Co2AuCu3Sn6 (P312)

The starting structure is that of SnCu (P6_3/mmc), with 1/6 of the Cu replaced by Au and 1/3 of the Cu replaced by Co in one ordered arrangement.

The geometry is from PBEsol (GPAW, 650 eV cutoff) under symmetry constraints. Single-point runs followed with LAK (VASP). Values from the machine-learned potential MACE-MPA-0 follow a separate relaxation.

Computing times, on virtual CPUs of a shared server
Method | k-points | One run
PBEsol (GPAW) | 5×5×6 | 2 min on 8 CPUs
LAK (VASP) | 5×5×6 | not given
MACE-MPA-0 | n/a | under 1 s on 1 CPU
One run is the wall time to compute the 12-atom cell from scratch, at fixed geometry with those k-points, plus any analysis of its bands, orbitals and charges, which differs between methods.

The density of states is a broadened average over interpolated bands, and can be 20% or more from the value at the Fermi level itself. The properties listed below are for a state with no moment on Co.

The crystal is trigonal (P312). Its primitive cell in POSCAR format:
Co2AuCu3Sn6
1.0
3.5134 6.0855 0
3.5134 -6.0855 0
0 0 -5.1272
Co Cu Sn Au
2 3 6 1
Direct
0 0 0
0.6667 0.3333 0
0.3333 0.6667 0
0.3333 0.6667 0.5
0.6667 0.3333 0.5
0.3408 0.3317 0.2252
0.3408 0.0091 0.7748
0.6683 0.0091 0.2252
0.6683 0.6592 0.7748
0.9909 0.6592 0.2252
0.9909 0.3317 0.7748
0 0 0.5

At 0 K, MACE-MPA-0 finds no imaginary vibration in a supercell of 24 atoms.

Property | Method and value
Formation energy (eV/atom) | PBEsol gives −0.098, MACE-MPA-0 gives −0.044
Volume per atom (Å³) | PBEsol gives 18.27, MACE-MPA-0 gives 19.23
Bulk modulus (GPa) | MACE-MPA-0 gives 82
Density of states within 0.4 eV of E_F (states/eV per atom) | PBEsol gives 0.52, LAK gives 0.44

It has no band gap in PBEsol.